Relaxed structures: Sc3In2N5

Biaxial strain was applied to Sc3In2N5 in the (110) plane. Positive strain is tensile. Indices refer to the conventional cell of the ordered crystal (I4/mmm). On the cubic axes of the simpler crystal in which Sc and In aren't told apart, (110) is of the type {100}. The atoms and the rest of the lattice relaxed, so that the only stress is the imposed one.

Sc3In2N5 (I4/mmm), -0.75% biaxial strain in the (110) plane, relaxed in PBEsol (VASP):
{"group": "Fmmm", "cell": {"a": 4.51, "b": 4.568, "c": 22.624}, "sites": [["In", "8i", 0, 0, 0.1985], ["N", "4b", 0, 0, 0.5], ["N", "8i", 0, 0, 0.096], ["N", "8i", 0, 0, 0.3016], ["Sc", "4a", 0, 0, 0], ["Sc", "8i", 0, 0, 0.4022]]}

Sc3In2N5 (I4/mmm), +0.75% biaxial strain in the (110) plane, relaxed in PBEsol (VASP):
{"group": "Fmmm", "cell": {"a": 4.52, "b": 4.578, "c": 22.966}, "sites": [["In", "8i", 0, 0, 0.1984], ["N", "4b", 0, 0, 0.5], ["N", "8i", 0, 0, 0.0957], ["N", "8i", 0, 0, 0.3019], ["Sc", "4a", 0, 0, 0], ["Sc", "8i", 0, 0, 0.4026]]}

Sc3In2N5 (I4/mmm), +1.5% biaxial strain in the (110) plane, relaxed in PBEsol (VASP):
{"group": "Fmmm", "cell": {"a": 4.498, "b": 4.612, "c": 23.137}, "sites": [["In", "8i", 0, 0, 0.1984], ["N", "4b", 0, 0, 0.5], ["N", "8i", 0, 0, 0.0955], ["N", "8i", 0, 0, 0.302], ["Sc", "4a", 0, 0, 0], ["Sc", "8i", 0, 0, 0.4028]]}

Sc3In2N5 (I4/mmm), +1.5% biaxial strain in the (110) plane, other dimensions held, relaxed in PBEsol (VASP):
{"group": "Fmmm", "cell": {"a": 4.544, "b": 4.612, "c": 23.137}, "sites": [["In", "8i", 0, 0, 0.1984], ["N", "4b", 0, 0, 0.5], ["N", "8i", 0, 0, 0.0955], ["N", "8i", 0, 0, 0.3019], ["Sc", "4a", 0, 0, 0], ["Sc", "8i", 0, 0, 0.4028]]}
